Relaxed structures: Hf2ZrTiO8

In Hf2ZrTiO8, every Zr atom was replaced by Ge or Nb. Each began in the structure of Hf2ZrTiO8, and the atoms and the lattice relaxed within its symmetry.

Hf2ZrTiO8 (P-42m), relaxed in PBE (Quantum ESPRESSO):
{"group": "P-42m", "cell": {"a": 5.087, "c": 5.09}, "sites": [["Hf", "2f", 0, 0.5, 0.5], ["O", "4n", 0.2111, 0.2111, 0.7862], ["O", "4n", 0.2932, 0.2932, 0.2943], ["Ti", "1a", 0, 0, 0], ["Zr", "1d", 0.5, 0.5, 0]]}

Hf2GeTiO8 (P-42m), relaxed in PBE (Quantum ESPRESSO):
{"group": "P-42m", "cell": {"a": 5.102, "c": 4.843}, "sites": [["Ge", "1d", 0.5, 0.5, 0], ["Hf", "2f", 0, 0.5, 0.5], ["O", "4n", 0.1878, 0.1878, 0.7279], ["O", "4n", 0.3082, 0.3082, 0.2379], ["Ti", "1a", 0, 0, 0]]}

Hf2GeTiO8 (P-42m), held on the lattice of Hf2ZrTiO8, relaxed in PBE (Quantum ESPRESSO):
{"group": "P-42m", "cell": {"a": 5.087, "c": 5.091}, "sites": [["Ge", "1d", 0.5, 0.5, 0], ["Hf", "2f", 0, 0.5, 0.5], ["O", "4n", 0.1871, 0.1871, 0.7247], ["O", "4n", 0.3067, 0.3067, 0.2317], ["Ti", "1a", 0, 0, 0]]}
